Relaxed structures: SiC

Films of SiC with (11-20) faces were cut to different thicknesses. Each has the bulk's composition, and bare surfaces. The in-plane lattice was held at the bulk's, and all atoms relaxed.

SiC (R-3m), relaxed in LDA (Quantum ESPRESSO):
{"group": "R-3m", "cell": {"a": 3.057, "c": 15.857}, "sites": [["C", "6c", 0, 0, 0.0501], ["Si", "6c", 0, 0, 0.4255]]}

The (11-20) surface of SiC (R-3m), 4.6 Å film, relaxed in LDA (Quantum ESPRESSO):
12
Lattice="5.5712 0.0019 0 -1.6801 5.0229 0 0 0 16.0628" pbc="T T F"
C 4.095 2.241 6.623
C -0.204 2.784 6.623
Si 3.848 0.425 6.691
Si 0.043 4.6 6.691
C 0.678 0.29 8.031
Si 0.861 2.151 8.031
Si 3.03 2.874 8.031
C 3.213 4.735 8.031
Si 3.848 0.425 9.372
C 4.095 2.241 9.439
C -0.204 2.784 9.439
Si 0.043 4.6 9.372

The (11-20) surface of SiC (R-3m), 6.1 Å film, relaxed in LDA (Quantum ESPRESSO):
16
Lattice="5.5712 0.0019 0 -1.6801 5.0229 0 0 0 17.5943" pbc="T T F"
Si 3.994 0.256 6.508
Si -0.103 4.768 6.508
C 4.182 2.128 6.601
C -0.291 2.897 6.601
Si 0.828 2.187 7.976
Si 3.063 2.838 7.976
C 0.692 0.297 8.115
C 3.199 4.727 8.115
C 4.039 2.216 9.479
C -0.148 2.809 9.479
Si 3.903 0.327 9.619
Si -0.012 4.698 9.619
C 0.549 0.385 10.994
C 3.342 4.64 10.994
Si 0.737 2.257 11.086
Si 3.154 2.768 11.086

The (11-20) surface of SiC (R-3m), 7.7 Å film, relaxed in LDA (Quantum ESPRESSO):
20
Lattice="5.5712 0.0019 0 -1.6801 5.0229 0 0 0 19.1257" pbc="T T F"
Si 4.028 0.256 6.432
Si -0.137 4.769 6.432
C 4.187 2.111 6.652
C -0.296 2.913 6.652
Si 0.818 2.183 8.008
Si 3.073 2.842 8.008
C 0.703 0.299 8.069
C 3.188 4.726 8.069
Si 3.911 0.331 9.563
C 4.024 2.227 9.563
C -0.133 2.797 9.563
Si -0.02 4.694 9.563
C 0.703 0.299 11.056
Si 0.818 2.183 11.118
Si 3.073 2.842 11.118
C 3.188 4.726 11.056
C 4.187 2.111 12.474
C -0.296 2.913 12.474
Si 4.028 0.256 12.693
Si -0.137 4.769 12.693

The (11-20) surface of SiC (R-3m), 9.2 Å film, relaxed in LDA (Quantum ESPRESSO):
24
Lattice="5.5712 0.0019 0 -1.6801 5.0229 0 0 0 20.6571" pbc="T T F"
Si 4.014 0.259 6.49
Si -0.123 4.766 6.49
C 4.178 2.126 6.637
C -0.287 2.899 6.637
Si 0.827 2.177 7.985
Si 3.064 2.848 7.985
C 0.707 0.297 8.107
C 3.184 4.728 8.107
C 4.013 2.237 9.529
C -0.122 2.788 9.529
Si 3.91 0.344 9.592
Si -0.019 4.681 9.592
C 0.718 0.277 11.128
Si 0.821 2.17 11.065
Si 3.07 2.855 11.065
C 3.173 4.748 11.128
C 4.024 2.217 12.55
C -0.133 2.808 12.55
Si 3.904 0.336 12.672
Si -0.013 4.689 12.672
C 0.553 0.387 14.02
C 3.338 4.638 14.02
Si 0.717 2.255 14.168
Si 3.174 2.77 14.168
